Relaxed structures: SiGe

In SiGe, every Si atom was replaced by Ti, Ta or Pt. Each began in the structure of SiGe, and the atoms and the lattice relaxed within its symmetry.

SiGe (P-6m2), relaxed in optB88-vdW (CP2K):
{"group": "P-6m2", "cell": {"a": 3.957, "c": 6.54}, "sites": [["Ge", "2g", 0, 0, 0.1922], ["Si", "2h", "1/3", "2/3", 0.3182]]}

SiGe (P-6m2), relaxed in WC (SIESTA):
{"group": "P-6m2", "cell": {"a": 3.933, "c": 6.485}, "sites": [["Ge", "2g", 0, 0, 0.1915], ["Si", "2h", "1/3", "2/3", 0.3169]]}

PtGe (P-6m2), unstable to distortion according to a learned potential, relaxed in PBEsol (VASP):
{"group": "P-6m2", "cell": {"a": 3.209, "c": 8.176}, "sites": [["Ge", "2g", 0, 0, 0.1518], ["Pt", "2h", "1/3", "2/3", 0.3402]]}

PtGe (P-6m2), unstable to distortion according to a learned potential, relaxed in WC (SIESTA) (doubtful: it relaxed to a cell whose proportions differ from the given one's by over 8%):
{"group": "P-6m2", "cell": {"a": 3.047, "c": 8.688}, "sites": [["Ge", "2g", 0, 0, 0.1469], ["Pt", "2h", "1/3", "2/3", 0.3496]]}
